Relaxed structures: Ti2CrAg

Films of Ti2CrAg with (110) faces were cut to different thicknesses. Each has the bulk's composition, and bare surfaces. Indices refer to the conventional cell of the ordered crystal (P4/mmm). The in-plane lattice was held at the bulk's, and all atoms relaxed.

The (110) surface of Ti2CrAg (P4/mmm), 4.3 Å film, relaxed in r2SCAN (VASP):
8
Lattice="6.6109 0 0 0 4.3218 0 0 0 15.1284" pbc="T T F"
Ti 1.348 2.161 6.509
Ti 5.263 2.161 6.509
Ag 3.305 0 6.595
Cr 0 0 6.678
Cr 0 2.161 8.451
Ag 3.305 2.161 8.533
Ti 1.348 0 8.619
Ti 5.263 0 8.619

The (110) surface of Ti2CrAg (P4/mmm), 4.3 Å film, relaxed in PBEsol (Quantum ESPRESSO):
8
Lattice="6.6347 0 0 0 4.2601 0 0 0 15.1284" pbc="T T F"
Ti 1.351 2.13 6.522
Ti 5.284 2.13 6.522
Ag 3.317 0 6.613
Cr 0 0 6.684
Cr 0 2.13 8.444
Ag 3.317 2.13 8.515
Ti 1.351 0 8.607
Ti 5.284 0 8.607

The (110) surface of Ti2CrAg (P4/mmm), 6.4 Å film, relaxed in r2SCAN (VASP):
12
Lattice="6.6109 0 0 0 4.3218 0 0 0 17.2568" pbc="T T F"
Ag 3.305 0 6.541
Ti 1.336 2.161 6.464
Ti 5.275 2.161 6.464
Cr 0 0 6.655
Ti 1.396 0 8.628
Ti 5.215 0 8.628
Cr 0 2.161 8.628
Ag 3.305 2.161 8.628
Cr 0 0 10.602
Ag 3.305 0 10.716
Ti 1.336 2.161 10.792
Ti 5.275 2.161 10.792

The (110) surface of Ti2CrAg (P4/mmm), 6.4 Å film, relaxed in PBEsol (Quantum ESPRESSO):
12
Lattice="6.6347 0 0 0 4.2601 0 0 0 17.2568" pbc="T T F"
Ti 1.34 2.13 6.49
Ti 5.295 2.13 6.49
Ag 3.317 0 6.584
Cr 0 0 6.675
Ti 1.398 0 8.628
Ti 5.237 0 8.628
Cr 0 2.13 8.628
Ag 3.317 2.13 8.628
Cr 0 0 10.582
Ag 3.317 0 10.673
Ti 1.34 2.13 10.767
Ti 5.295 2.13 10.767

The (110) surface of Ti2CrAg (P4/mmm), 8.5 Å film, relaxed in r2SCAN (VASP):
16
Lattice="6.6109 0 0 0 4.3218 0 0 0 19.3852" pbc="T T F"
Ag 3.305 0 6.511
Ti 1.339 2.161 6.474
Ti 5.272 2.161 6.474
Cr 0 0 6.662
Ti 1.406 0 8.593
Ti 5.205 0 8.593
Cr 0 2.161 8.604
Ag 3.305 2.161 8.575
Cr 0 0 10.781
Ag 3.305 0 10.81
Ti 1.406 2.161 10.792
Ti 5.205 2.161 10.792
Cr 0 2.161 12.723
Ti 1.339 0 12.911
Ti 5.272 0 12.911
Ag 3.305 2.161 12.874

The (110) surface of Ti2CrAg (P4/mmm), 8.5 Å film, relaxed in PBEsol (Quantum ESPRESSO):
16
Lattice="6.6347 0 0 0 4.2601 0 0 0 19.3852" pbc="T T F"
Ti 1.342 2.13 6.512
Ti 5.293 2.13 6.512
Ag 3.317 0 6.568
Cr 0 0 6.697
Ti 1.41 0 8.607
Ti 5.225 0 8.607
Cr 0 2.13 8.618
Ag 3.317 2.13 8.596
Cr 0 0 10.767
Ag 3.317 0 10.789
Ti 1.41 2.13 10.779
Ti 5.225 2.13 10.779
Cr 0 2.13 12.688
Ag 3.317 2.13 12.818
Ti 1.342 0 12.873
Ti 5.293 0 12.873
